Magnetic moments of GdPt3Ge (P4/nmm)

The starting structure is that of SrAu3Ge (P4/nmm), with Sr replaced by Gd, and Au replaced by Pt.

VASP relaxed the atoms and the lattice in PBE+U, with PBE PAW potentials (Ge_d, Gd, Pt), a 520 eV cutoff, Gaussian smearing of 0.1 eV, U = 6 eV on Gd f and 5×5×5 k-points along the computed cell's own vectors. The spins are collinear and spin–orbit coupling is left out, so no moment has an orbital part. An atom's moment is the part within a sphere round it, so the atoms' moments needn't add up to the cell's. In a test, a search of spin orders like the one below ended with antiparallel spins for three in four known antiferromagnets, and with parallel ones for seven in eight ferromagnets.

Computing times, on virtual CPUs of a shared Intel Xeon server
Method | k-points | Work | Runs | Total CPU time
PBE+U (VASP) | 5×5×5 | 1 cell of 10 atoms, relaxed | 7 | 11 h
A total includes any relaxation, mostly from another method's geometry, and further runs for band edges, spin states, other properties or references, whose cells and meshes can differ.

The PBE+U formation energy is against the pure elements, each relaxed by the same method, and has no fitted corrections. In a test on known compounds, such values lay typically 0.05 eV per atom from measured enthalpies, and over 0.18 in one case of ten. It doesn't show whether the crystal is stable against other compounds.

Net spin moment of the 10-atom cell: PBE+U gives 14.17 μB
Formation energy: PBE+U gives −0.857 eV/atom
Volume: PBE+U gives 18.88 Å³ per atom

In PBE+U the state given has parallel spins, and no gap or one of under 0.1 eV. Its spins started with sizes of 7 μB on Gd. The crystal was first relaxed from a start with parallel spins, and two other patterns of signs were then tried at that geometry. The first state is the one given. The nearest other had antiparallel spins that cancel, and lay within 1 meV per atom of Gd of it, above or below. So small a difference leaves the true order open. The relaxation kept the symmetry of the atoms and their starting spins. Any distortions of under 0.02 Å were then averaged out.

The crystal is tetragonal (P4/nmm). Its 10-atom cell in JSON:
{"lattice_angstrom": [[5.75, 0.0, 0.0], [0.0, 5.75, 0.0], [0.0, 0.0, 5.7091]], "species": ["Ge", "Ge", "Gd", "Gd", "Pt", "Pt", "Pt", "Pt", "Pt", "Pt"], "fractional": [[0.5, 0.0, 0.7531], [0.0, 0.5, 0.2469], [0.5, 0.5, 0.0], [0.0, 0.0, 0.0], [0.25, 0.25, 0.5], [0.25, 0.75, 0.5], [0.75, 0.25, 0.5], [0.75, 0.75, 0.5], [0.5, 0.0, 0.1667], [0.0, 0.5, 0.8333]]}

Spin moments in μB, in the same order of atoms:
PBE+U: −0.01 −0.01 6.89 6.89 −0.02 −0.02 −0.02 −0.02 −0.03 −0.03